Computed properties of Sn5Se4Te (I4/mmm)

Sn5Se4Te was modelled from Pb5Se4Te (I4/mmm) by replacing Pb by Sn.

r2SCAN: meta-GGA DFT (our DFT code), gave the structure
PBEsol: plane-wave DFT (our DFT code), relaxed for itself
PET-MAD-S 1.6: machine-learned potential, relaxed for itself

Computing times, on virtual CPUs of a shared AMD EPYC server
Method | k-points | One run
r2SCAN (our DFT code) | 7×7×7 | 1.8 min on 1 CPU
r2SCAN (VASP) | 7×7×7 | not given
PBEsol (our DFT code) | 7×7×7 | 65 s on 1 CPU
r2SCAN+SOC (our DFT code) | 7×7×7 | 59 s on 4 CPUs
HSE06 (our DFT code) | 7×7×7 | 40 s on 16 CPUs
PET-MAD-S 1.6 | n/a | under 1 s on 1 CPU
One run is the wall time to compute the 10-atom cell from scratch, at fixed geometry with those k-points, plus any analysis of its bands, orbitals and charges, which differs between methods.

The crystal is tetragonal, I4/mmm (No. 139), with a = 4.315 Å, c = 30.416 Å. Its sites are Se 4e (0, 0, 0.1008), 4e (0, 0, 0.2987); Te 2b (0, 0, 1/2); Sn 2a (0, 0, 0), 4e (0, 0, 0.2000), 4e (0, 0, 0.3963).

Property | Method and value
Formation energy (eV/atom) | r2SCAN gives −0.362, PBEsol gives −0.400, PET-MAD-S 1.6 gives −0.376
Volume per atom (Å³) | r2SCAN gives 28.32, PBEsol gives 27.31, PET-MAD-S 1.6 gives 28.47
Bulk modulus (GPa) | PBEsol gives 53
Shear modulus (GPa) | PBEsol gives 28
Debye temperature from elasticity (K) | PBEsol gives 232
Highest TO phonon at Γ (cm⁻¹) | PBEsol gives 138, PET-MAD-S 1.6 gives 141

It has no band gap in r2SCAN.

The polar vibrations of monochalcogenides of Ge, Sn or Pb are sensitive to the pseudopotential, the basis and, with a narrow gap or none, the k-mesh. Under one functional, two programs can differ on them by tens of cm⁻¹, and even on whether the cell is stable, so a difference between methods needn't come from the functional. At 0 K, PBEsol finds a vibration that is very soft or unstable.